Relaxed structures: Cd5ZnS3Se3

In Cd5ZnS3Se3, one S atom in 9 (next to 4 Cd) was replaced by Cl or Sb. All runs used one cell of 36 atoms, in which the atoms and the lattice relaxed.

Cd5ZnS3Se3 (P3m1), relaxed in LDA (GPAW):
{"group": "P3m1", "cell": {"a": 4.086, "c": 20.252}, "sites": [["Cd", "1b", "1/3", "2/3", 0.1805], ["Cd", "1b", "1/3", "2/3", 0.4858], ["Cd", "1b", "1/3", "2/3", 0.8401], ["Cd", "1c", "2/3", "1/3", 0.0028], ["Cd", "1c", "2/3", "1/3", 0.6632], ["S", "1b", "1/3", "2/3", 0.3033], ["S", "1b", "1/3", "2/3", 0.9625], ["S", "1c", "2/3", "1/3", 0.4459], ["Se", "1b", "1/3", "2/3", 0.6137], ["Se", "1c", "2/3", "1/3", 0.1307], ["Se", "1c", "2/3", "1/3", 0.7906], ["Zn", "1c", "2/3", "1/3", 0.3327]]}

Cl substituting for S (next to 4 Cd) in Cd5ZnS3Se3 (P3m1), 1 in 9, relaxed in r2SCAN (VASP):
{"group": "P31m", "cell": {"a": 7.286, "c": 20.83}, "sites": [["Cd", "1a", 0, 0, 0.1836], ["Cd", "1a", 0, 0, 0.4853], ["Cd", "1a", 0, 0, 0.8273], ["Cd", "2b", "1/3", "2/3", 0.1834], ["Cd", "2b", "1/3", "2/3", 0.4844], ["Cd", "2b", "1/3", "2/3", 0.8383], ["Cd", "3c", 0, 0.6428, 0.0077], ["Cd", "3c", 0, 0.6655, 0.6602], ["Cl", "1a", 0, 0, 0.96], ["S", "1a", 0, 0, 0.305], ["S", "2b", "1/3", "2/3", 0.3051], ["S", "2b", "1/3", "2/3", 0.9608], ["S", "3c", 0, 0.6671, 0.4463], ["Se", "1a", 0, 0, 0.6137], ["Se", "2b", "1/3", "2/3", 0.6126], ["Se", "3c", 0, 0.6618, 0.7888], ["Se", "3c", 0, 0.6676, 0.1332], ["Zn", "3c", 0, 0.6667, 0.3342]]}

Cl substituting for S (next to 4 Cd) in Cd5ZnS3Se3 (P3m1), 1 in 9, relaxed in LDA (GPAW):
{"group": "P31m", "cell": {"a": 7.112, "c": 20.374}, "sites": [["Cd", "1a", 0, 0, 0.1835], ["Cd", "1a", 0, 0, 0.4855], ["Cd", "1a", 0, 0, 0.829], ["Cd", "2b", "1/3", "2/3", 0.1831], ["Cd", "2b", "1/3", "2/3", 0.4848], ["Cd", "2b", "1/3", "2/3", 0.8386], ["Cd", "3c", 0, 0.645, 0.0072], ["Cd", "3c", 0, 0.6658, 0.6607], ["Cl", "1a", 0, 0, 0.9603], ["S", "1a", 0, 0, 0.3049], ["S", "2b", "1/3", "2/3", 0.3048], ["S", "2b", "1/3", "2/3", 0.9607], ["S", "3c", 0, 0.667, 0.4464], ["Se", "1a", 0, 0, 0.6136], ["Se", "2b", "1/3", "2/3", 0.6127], ["Se", "3c", 0, 0.662, 0.7889], ["Se", "3c", 0, 0.6678, 0.1328], ["Zn", "3c", 0, 0.6665, 0.3336]]}

Sb substituting for S (next to 4 Cd) in Cd5ZnS3Se3 (P3m1), 1 in 9, relaxed in r2SCAN (VASP):
{"group": "P31m", "cell": {"a": 7.267, "c": 20.928}, "sites": [["Cd", "1a", 0, 0, 0.1797], ["Cd", "1a", 0, 0, 0.488], ["Cd", "1a", 0, 0, 0.8288], ["Cd", "2b", "1/3", "2/3", 0.1858], ["Cd", "2b", "1/3", "2/3", 0.4833], ["Cd", "2b", "1/3", "2/3", 0.839], ["Cd", "3c", 0, 0.6492, 0.0082], ["Cd", "3c", 0, 0.6618, 0.6599], ["S", "1a", 0, 0, 0.3027], ["S", "2b", "1/3", "2/3", 0.3067], ["S", "2b", "1/3", "2/3", 0.9617], ["S", "3c", 0, 0.6694, 0.4459], ["Sb", "1a", 0, 0, 0.9588], ["Se", "1a", 0, 0, 0.6145], ["Se", "2b", "1/3", "2/3", 0.61], ["Se", "3c", 0, 0.6586, 0.786], ["Se", "3c", 0, 0.661, 0.1351], ["Zn", "3c", 0, 0.6699, 0.3348]]}

Sb substituting for S (next to 4 Cd) in Cd5ZnS3Se3 (P3m1), 1 in 9, relaxed in LDA (GPAW):
{"group": "P31m", "cell": {"a": 7.093, "c": 20.485}, "sites": [["Cd", "1a", 0, 0, 0.1708], ["Cd", "1a", 0, 0, 0.5116], ["Cd", "1a", 0, 0, 0.8206], ["Cd", "2b", "1/3", "2/3", 0.1602], ["Cd", "2b", "1/3", "2/3", 0.5166], ["Cd", "2b", "1/3", "2/3", 0.8141], ["Cd", "3c", 0, 0.3385, 0.3396], ["Cd", "3c", 0, 0.3508, 0.9921], ["S", "1a", 0, 0, 0.6979], ["S", "2b", "1/3", "2/3", 0.0383], ["S", "2b", "1/3", "2/3", 0.6933], ["S", "3c", 0, 0.3304, 0.5541], ["Sb", "1a", 0, 0, 0.041], ["Se", "1a", 0, 0, 0.3852], ["Se", "2b", "1/3", "2/3", 0.39], ["Se", "3c", 0, 0.3394, 0.8655], ["Se", "3c", 0, 0.3415, 0.2138], ["Zn", "3c", 0, 0.33, 0.6659]]}
